Computed properties of PtNiTe2 (R3m)

The starting structure is that of PtTe (R-3m), with half of the Pt replaced by Ni in one ordered arrangement.

Method
The geometry is from PBEsol (Quantum ESPRESSO, 45 Ry cutoff) under symmetry constraints. Values from the machine-learned potential MACE-MPA-0 follow a separate relaxation.

Computing times, on virtual CPUs of a shared server
Method | k-points | One run
PBEsol (Quantum ESPRESSO) | 11×11×11 | 72 s on 6 CPUs
MACE-MPA-0 | n/a | under 1 s on 1 CPU
One run is the wall time to compute the 4-atom cell from scratch, at fixed geometry with those k-points, plus any analysis of its bands, orbitals and charges, which differs between methods.

The density of states is a broadened average over interpolated bands, and can be 20% or more from the value at the Fermi level itself. The properties listed below are for a state with no moment on Ni. The Fermi velocity is from interpolated bands, which at times puts it 10 to 20% too low.

Properties
Formation energy (eV/atom): PBEsol gives −0.184, MACE-MPA-0 gives −0.259
Volume per atom (Å³): PBEsol gives 20.86, MACE-MPA-0 gives 22.44
Bulk modulus (GPa): MACE-MPA-0 gives 41
Density of states at E_F (states/eV per atom): PBEsol gives 0.53
Shear modulus (GPa): MACE-MPA-0 gives 10
Debye temperature from elasticity (K): MACE-MPA-0 gives 126
Highest phonon at Γ (cm⁻¹): MACE-MPA-0 gives 199
Mean Fermi velocity (10⁵ m/s): PBEsol gives 6.7

It has no band gap in PBEsol, and the states at the Fermi level are mainly Te p and Ni d. In VASP, PBEsol gives a formation energy of −0.242 eV/atom. Local-orbital LDA in the program SIESTA disagrees on the Debye temperature from elasticity, giving 192 K.

Stability
At 0 K, local-orbital LDA in the program SIESTA finds no imaginary vibration at the zone centre.

Structure
{"space_group": "R3m (No. 160, hexagonal axes)", "abc_angstrom": [3.892, 3.892, 19.087], "angles": [90, 90, 120], "sites": [["Ni", "3a", 0, 0, 0.3694], ["Te", "3a", 0, 0, 0.8999], ["Te", "3a", 0, 0, 0.0928], ["Pt", "3a", 0, 0, 0.6379]]}